Relaxed structures from a DFT study of Cr on B's site in BN (F-43m)

They can include metastable forms and reference structures, such as a clean host or a free molecule. Learned potentials proposed many of the starting structures, and made any amorphous part.

A periodic cell (B63CrN64, net moment 3 μB), relaxed in HSE06:
128
Lattice="-7.2194 0 7.2194 0 7.2194 7.2194 -7.2194 7.2194 0" pbc="T T T"
Cr -7.219 7.219 0.101
N -2.706 2.706 2.701
N -4.513 4.514 2.701
N -6.323 6.324 2.695
N -8.114 8.115 2.695
B -5.414 1.805 3.607
B -1.804 1.803 3.604
B -3.609 3.61 3.606
B -5.415 5.416 3.604
B -7.219 7.219 3.606
N -4.511 2.708 4.507
N -6.316 4.516 4.507
N -2.708 4.511 4.507
N -8.122 6.316 4.508
N -4.515 6.317 4.507
N -9.923 8.122 4.507
N -6.316 8.123 4.508
N -8.121 9.923 4.506
B -3.604 1.806 5.41
B -9.026 3.615 5.413
B -5.413 3.615 5.41
B -1.805 3.604 5.41
B -10.823 5.412 5.413
B -7.218 5.416 5.412
B -3.614 5.414 5.41
B -9.022 7.22 5.412
B -5.415 7.219 5.412
B -7.219 9.023 5.412
B -3.614 9.027 5.413
B -5.412 10.824 5.413
N -6.313 2.718 6.314
N -8.121 4.514 6.314
N -4.514 4.515 6.311
N -9.925 6.318 6.314
N -6.317 6.318 6.314
N -2.717 6.314 6.314
N -11.72 8.125 6.314
N -8.121 8.121 6.314
N -4.513 8.121 6.314
N -9.923 9.924 6.311
N -6.316 9.925 6.314
N -8.124 11.721 6.314
B -7.215 3.615 7.217
B -3.609 3.61 7.217
B -9.022 5.416 7.218
B -5.415 5.415 7.217
B -10.824 7.224 7.217
B -7.219 7.219 7.218
B -3.614 7.215 7.217
B -9.023 9.024 7.217
B -5.415 9.023 7.218
B -12.583 9.074 7.231
B -7.223 10.824 7.217
B -9.074 12.584 7.231
N -8.117 2.712 8.118
N -9.925 4.513 8.119
N -6.314 4.515 8.122
N -11.726 6.321 8.118
N -8.121 6.318 8.12
N -4.514 6.315 8.121
N -9.924 8.124 8.121
N -6.317 8.121 8.12
N -2.711 8.118 8.118
N -8.123 9.924 8.122
N -4.512 9.926 8.119
N -11.696 9.961 8.12
N -9.961 11.697 8.12
N -6.321 11.727 8.118
N -13.353 8.305 8.253
N -8.303 13.353 8.252
B -9.023 3.613 9.024
B -10.825 5.416 9.023
B -7.218 5.416 9.024
B -9.022 7.22 9.024
B -5.415 7.219 9.024
B -10.817 9.033 9.029
B -7.219 9.023 9.024
B -3.612 9.023 9.023
B -12.624 10.84 9.029
B -9.033 10.818 9.029
B -5.415 10.826 9.024
B -10.84 12.625 9.029
B -12.586 7.251 9.054
B -14.407 9.073 9.056
B -7.25 12.585 9.056
B -9.071 14.407 9.054
N -8.121 4.514 9.924
N -9.925 6.317 9.924
N -6.316 6.317 9.926
N -8.122 8.122 9.926
N -4.513 8.122 9.924
N -9.925 9.925 9.931
N -6.316 9.925 9.924
N -11.732 11.733 9.931
N -11.703 8.127 9.953
N -13.531 9.956 9.953
N -8.126 11.703 9.953
N -9.954 13.532 9.953
B -9.024 5.414 10.827
B -10.824 7.222 10.832
B -7.219 7.219 10.83
B -12.626 9.031 10.839
B -9.025 9.026 10.827
B -14.436 10.834 10.833
B -10.828 10.829 10.832
B -7.221 10.825 10.833
B -12.632 12.632 10.827
B -9.03 12.627 10.839
B -10.833 14.436 10.832
N -8.121 6.317 11.729
N -9.942 8.121 11.716
N -6.316 8.122 11.729
N -11.729 9.928 11.735
N -8.121 9.943 11.716
N -13.536 11.715 11.716
N -9.927 11.73 11.735
N -11.715 13.537 11.716
B -9.05 7.231 12.611
B -7.23 9.052 12.61
B -14.427 12.606 12.61
B -12.607 14.427 12.611
N -8.233 8.234 13.421
N -13.424 13.424 13.421
N -9.944 9.945 13.536
N -11.713 11.714 13.537
B -9.054 9.055 14.42
B -10.828 10.829 14.436
B -12.603 12.603 14.42

A periodic cell (B63CrN64, net moment 3 μB), relaxed in DD-RSH-CAM:
128
Lattice="-7.2194 0 7.2194 0 7.2194 7.2194 -7.2194 7.2194 0" pbc="T T T"
Cr -7.219 7.219 0.109
N -2.705 2.706 2.701
N -4.513 4.514 2.701
N -6.324 6.325 2.694
N -8.113 8.114 2.694
B -5.414 1.805 3.607
B -1.804 1.803 3.603
B -3.609 3.61 3.606
B -5.415 5.416 3.604
B -7.219 7.219 3.606
N -4.51 2.709 4.506
N -6.316 4.516 4.507
N -2.708 4.511 4.507
N -8.122 6.316 4.508
N -4.515 6.317 4.507
N -9.922 8.122 4.507
N -6.316 8.123 4.508
N -8.122 9.922 4.506
B -3.604 1.806 5.41
B -9.026 3.615 5.413
B -5.413 3.615 5.41
B -1.806 3.604 5.41
B -10.824 5.412 5.413
B -7.218 5.416 5.412
B -3.614 5.414 5.41
B -9.022 7.22 5.412
B -5.416 7.219 5.412
B -7.219 9.023 5.412
B -3.614 9.027 5.413
B -5.412 10.824 5.413
N -6.313 2.719 6.314
N -8.121 4.514 6.314
N -4.515 4.516 6.31
N -9.925 6.318 6.314
N -6.317 6.318 6.313
N -2.717 6.313 6.314
N -11.72 8.125 6.314
N -8.12 8.121 6.313
N -4.513 8.121 6.314
N -9.923 9.923 6.31
N -6.317 9.925 6.314
N -8.125 11.72 6.314
B -7.214 3.615 7.216
B -3.609 3.61 7.218
B -9.022 5.417 7.218
B -5.415 5.416 7.217
B -10.823 7.224 7.217
B -7.219 7.219 7.218
B -3.614 7.215 7.217
B -9.022 9.023 7.217
B -5.415 9.022 7.218
B -12.581 9.076 7.234
B -7.223 10.824 7.216
B -9.075 12.582 7.234
N -8.116 2.713 8.117
N -9.925 4.513 8.119
N -6.314 4.515 8.122
N -11.726 6.322 8.117
N -8.121 6.318 8.12
N -4.514 6.314 8.121
N -9.923 8.125 8.121
N -6.317 8.121 8.119
N -2.711 8.117 8.117
N -8.123 9.924 8.122
N -4.512 9.925 8.119
N -11.696 9.962 8.119
N -9.962 11.696 8.119
N -6.322 11.726 8.117
N -13.351 8.308 8.253
N -8.306 13.35 8.252
B -9.023 3.613 9.023
B -10.825 5.416 9.023
B -7.218 5.416 9.024
B -9.022 7.22 9.024
B -5.416 7.219 9.024
B -10.817 9.034 9.029
B -7.219 9.022 9.024
B -3.612 9.023 9.023
B -12.624 10.841 9.029
B -9.033 10.817 9.029
B -5.415 10.826 9.023
B -10.84 12.625 9.029
B -12.584 7.255 9.054
B -14.404 9.075 9.056
B -7.253 12.583 9.056
B -9.073 14.404 9.055
N -8.121 4.514 9.924
N -9.924 6.317 9.924
N -6.316 6.317 9.926
N -8.122 8.122 9.926
N -4.513 8.122 9.924
N -9.924 9.925 9.931
N -6.316 9.925 9.924
N -11.732 11.733 9.931
N -11.702 8.127 9.954
N -13.531 9.957 9.954
N -8.125 11.701 9.954
N -9.955 13.532 9.954
B -9.024 5.414 10.826
B -10.824 7.222 10.833
B -7.219 7.219 10.83
B -12.626 9.032 10.84
B -9.025 9.026 10.827
B -14.436 10.834 10.833
B -10.828 10.829 10.832
B -7.221 10.824 10.833
B -12.632 12.632 10.827
B -9.031 12.626 10.84
B -10.833 14.436 10.833
N -8.121 6.317 11.728
N -9.942 8.121 11.716
N -6.316 8.122 11.728
N -11.729 9.928 11.735
N -8.12 9.943 11.716
N -13.537 11.715 11.716
N -9.928 11.73 11.735
N -11.715 13.538 11.716
B -9.05 7.233 12.61
B -7.231 9.051 12.61
B -14.425 12.607 12.61
B -12.607 14.426 12.611
N -8.232 8.233 13.421
N -13.425 13.426 13.421
N -9.944 9.945 13.537
N -11.713 11.713 13.537
B -9.054 9.055 14.418
B -10.828 10.829 14.436
B -12.603 12.604 14.418
